Crystal record: CrNi6Al (P4/mmm)

CrNi6Al was modelled from FeNi6Al (P4/mmm; itself made from Ni3Fe by substitution) by replacing Fe by Ru, then replacing Ru by Cr.

Structure relaxed by PBE in the program VASP. Relaxed separately: the machine-learned potential MACE-MPA-0.

Computing times, on virtual CPUs of a shared server
Method | k-points | One run
PBE (VASP) | 8×8×11 | 3.7 min on 2 CPUs
MACE-MPA-0 | n/a | under 1 s on 1 CPU
One run is the wall time to compute the 8-atom cell from scratch, at fixed geometry with those k-points, plus any analysis of its bands, orbitals and charges, which differs between methods.

The density of states is a broadened average over interpolated bands, and can be 20% or more from the value at the Fermi level itself. Bulk CrNi6Al was computed with parallel spins. At its relaxed geometry under PBE, the lower of two antiparallel starts ends about 25 meV per magnetic atom higher, and no other order was tried.

data_CrNi6Al
_symmetry_space_group_name_H-M 'P4/mmm'
_symmetry_Int_Tables_number 123
_cell_length_a 5.021
_cell_length_b 5.021
_cell_length_c 3.554
_cell_angle_alpha 90
_cell_angle_beta 90
_cell_angle_gamma 90
loop_
_atom_site_label
_atom_site_fract_x
_atom_site_fract_y
_atom_site_fract_z
Al1 0 0 0
Cr1 0.5 0.5 0
Ni1 0 0.5 0
Ni2 0.2539 0.2539 0.5

Property | Method and value
Formation energy (eV/atom) | PBE gives −0.228, MACE-MPA-0 gives −0.229
Spin moment per atom (μB) | PBE gives 0.17
Volume per atom (Å³) | PBE gives 11.20, MACE-MPA-0 gives 11.18
Bulk modulus (GPa) | MACE-MPA-0 gives 184
Density of states at E_F (states/eV per atom) | PBE gives 1.14
Highest phonon at Γ (cm⁻¹) | PBE gives 320, MACE-MPA-0 gives 306

It has no band gap in PBE, and the states at the Fermi level are mainly Ni d and Cr d.

At 0 K, PBE finds no imaginary vibration at the zone centre.